Relaxed structures: Au4Ag

In Au4Ag, every Ag atom was replaced by Li, Cu or Cd. Each began in the structure of Au4Ag, and the atoms and the lattice relaxed within its symmetry.

Au4Ag (R-3m), relaxed in RPBE (SIESTA):
{"group": "R-3m", "cell": {"a": 2.963, "c": 36.944}, "sites": [["Ag", "3b", 0, 0, 0.5], ["Au", "6c", 0, 0, 0.1006], ["Au", "6c", 0, 0, 0.2999]]}

Au4Li (R-3m), relaxed in RPBE (SIESTA):
{"group": "R-3m", "cell": {"a": 2.936, "c": 35.961}, "sites": [["Au", "6c", 0, 0, 0.1065], ["Au", "6c", 0, 0, 0.2984], ["Li", "3b", 0, 0, 0.5]]}

Au4Cu (R-3m), relaxed in RPBE (SIESTA):
{"group": "R-3m", "cell": {"a": 2.943, "c": 35.351}, "sites": [["Au", "6c", 0, 0, 0.1058], ["Au", "6c", 0, 0, 0.2982], ["Cu", "3b", 0, 0, 0.5]]}

Au4Cd (R-3m), relaxed in RPBE (SIESTA):
{"group": "R-3m", "cell": {"a": 3.029, "c": 36.379}, "sites": [["Au", "6c", 0, 0, 0.0996], ["Au", "6c", 0, 0, 0.3003], ["Cd", "3b", 0, 0, 0.5]]}

Au4Cu (R-3m), held on the lattice of Au4Ag, relaxed in PBE (VASP):
{"group": "R-3m", "cell": {"a": 2.917, "c": 36.398}, "sites": [["Au", "6c", 0, 0, 0.1069], ["Au", "6c", 0, 0, 0.298], ["Cu", "3b", 0, 0, 0.5]]}

Au4Cu (R-3m), held on the lattice of Au4Ag, relaxed in RPBE (SIESTA):
{"group": "R-3m", "cell": {"a": 2.963, "c": 36.942}, "sites": [["Au", "6c", 0, 0, 0.1062], ["Au", "6c", 0, 0, 0.2982], ["Cu", "3b", 0, 0, 0.5]]}
